Relaxed structures: Pd4Si

In Pd4Si, one Si atom in 6 was replaced by Ga or Sn. All runs used one cell of 30 atoms, in which the atoms and the lattice relaxed.

Pd4Si (Fdd2), relaxed in PBEsol:
{"group": "Fdd2", "cell": {"a": 9.336, "b": 10.786, "c": 5.897}, "sites": [["Pd", "16b", 0.0707, 0.113, 0.0033], ["Pd", "16b", 0.1111, 0.1886, 0.5625], ["Si", "8a", 0, 0, 0.6482]]}

Pd4Si (Fdd2), relaxed in HSEsol:
{"group": "Fdd2", "cell": {"a": 9.52, "b": 10.399, "c": 5.951}, "sites": [["Pd", "16b", 0.0708, 0.1168, 0.0015], ["Pd", "16b", 0.1164, 0.1866, 0.5637], ["Si", "8a", 0, 0, 0.6495]]}

Ga substituting for Si in Pd4Si (Fdd2), 1 in 6, relaxed in PBEsol:
30
Lattice="4.6444 -5.6967 0 4.7435 5.7856 0 4.6939 0.0444 8.1676" pbc="T T T"
Si 7.066 2.937 0.468
Pd 3.175 -0.731 1.088
Pd 6.213 0.819 1.088
Pd 6.313 -4.129 1.278
Pd 7.719 -1.478 1.278
Ga 9.388 0.089 2.285
Pd 8.487 2.361 2.351
Pd 5.644 3.513 2.351
Pd 5.343 -1.216 2.607
Pd 4.045 1.305 2.607
Si 7.016 -2.804 3.171
Pd 6.401 1.552 3.939
Pd 7.73 4.322 3.939
Pd 6.318 -4.795 4.021
Pd 7.714 -0.813 4.021
Si 4.694 0.044 4.724
Pd 8.564 -3.529 5.22
Pd 5.468 -2.079 5.22
Pd 10.028 -1.177 5.267
Pd 8.748 1.355 5.267
Si 7.066 2.937 5.893
Pd 6.25 0.861 6.583
Pd 7.881 5.013 6.583
Pd 7.7 -1.472 6.692
Pd 11.075 1.65 6.692
Si 9.388 0.089 7.399
Pd 10.262 -2.046 7.854
Pd 8.514 2.224 7.854
Pd 8.695 -4.385 8.026
Pd 10.08 4.562 8.026

Sn substituting for Si in Pd4Si (Fdd2), 1 in 6, relaxed in PBEsol:
30
Lattice="4.7422 -5.7159 0 4.7168 5.6916 0 4.7295 -0.0121 8.2779" pbc="T T T"
Si 7.088 2.834 0.468
Pd 3.432 -0.85 1.065
Pd 6.027 0.826 1.065
Pd 7.933 -1.003 1.176
Pd 1.526 0.979 1.176
Si 7.101 -2.87 2.142
Pd 8.555 2.346 2.359
Pd 5.621 3.322 2.359
Pd 5.468 -1.228 2.754
Pd 3.99 1.203 2.754
Sn 9.459 -0.024 3.052
Pd 6.527 1.245 3.897
Pd 7.648 4.422 3.897
Pd 6.481 -4.15 4.102
Pd 7.721 -1.59 4.102
Si 4.729 -0.012 4.824
Pd 10.162 -1.202 5.433
Pd 8.756 1.153 5.433
Pd 8.936 -3.63 5.475
Pd 5.265 -2.11 5.475
Si 7.088 2.834 5.832
Pd 6.289 0.771 6.664
Pd 7.887 4.897 6.664
Pd 7.772 -1.564 6.764
Pd 11.146 1.516 6.764
Si 9.459 -0.024 7.495
Pd 8.753 -4.394 8.112
Pd 10.503 -2.194 8.093
Pd 8.415 2.145 8.093
Pd 10.165 4.346 8.112

Sn substituting for Si in Pd4Si (Fdd2), 1 in 6, relaxed in HSEsol:
30
Lattice="4.949 -5.4173 0 4.8572 5.3402 0 4.9031 -0.0386 8.4261" pbc="T T T"
Si 7.332 2.632 0.421
Pd 3.586 -0.777 1.082
Pd 6.22 0.7 1.082
Pd 6.36 -4.583 1.243
Pd 8.395 -0.911 1.243
Si 7.378 -2.747 2.141
Pd 8.673 2.041 2.331
Pd 5.99 3.222 2.331
Pd 5.614 -1.339 2.772
Pd 4.193 1.261 2.772
Sn 9.806 -0.077 3.273
Pd 6.728 1.224 4.051
Pd 7.935 4.039 4.051
Pd 6.84 -4.027 4.168
Pd 7.916 -1.467 4.168
Si 4.903 -0.039 4.741
Pd 9.192 -3.503 5.523
Pd 5.564 -1.991 5.523
Pd 10.596 -1.211 5.597
Pd 9.016 1.056 5.597
Si 7.332 2.632 6.067
Pd 6.386 0.661 6.751
Pd 8.278 4.602 6.751
Pd 8.084 -1.462 6.886
Pd 11.528 1.308 6.886
Si 9.806 -0.077 7.654
Pd 9.13 -3.984 8.163
Pd 10.483 3.83 8.163
Pd 11.059 -2.033 8.295
Pd 8.554 1.879 8.295
